Relaxed structures: TiTaMo2

In TiTaMo2, every Ti atom was replaced by Nb or Hf. Each began in the structure of TiTaMo2, and the atoms and the lattice relaxed within its symmetry.

TiTaMo2 (P4/mmm), relaxed in revPBE (GPAW):
{"group": "P4/mmm", "cell": {"a": 3.219, "c": 6.417}, "sites": [["Mo", "2h", 0.5, 0.5, 0.2509], ["Ta", "1a", 0, 0, 0], ["Ti", "1b", 0, 0, 0.5]]}

TiTaMo2 (P4/mmm), relaxed in r2SCAN (VASP):
{"group": "P4/mmm", "cell": {"a": 3.196, "c": 6.366}, "sites": [["Mo", "2h", 0.5, 0.5, 0.2508], ["Ta", "1a", 0, 0, 0], ["Ti", "1b", 0, 0, 0.5]]}

HfTaMo2 (P4/mmm), relaxed in revPBE (GPAW):
{"group": "P4/mmm", "cell": {"a": 3.278, "c": 6.646}, "sites": [["Hf", "1b", 0, 0, 0.5], ["Mo", "2h", 0.5, 0.5, 0.2375], ["Ta", "1a", 0, 0, 0]]}

HfTaMo2 (P4/mmm), held on the lattice of TiTaMo2, relaxed in PBEsol (VASP):
{"group": "P4/mmm", "cell": {"a": 3.167, "c": 6.321}, "sites": [["Hf", "1b", 0, 0, 0.5], ["Mo", "2h", 0.5, 0.5, 0.2427], ["Ta", "1a", 0, 0, 0]]}
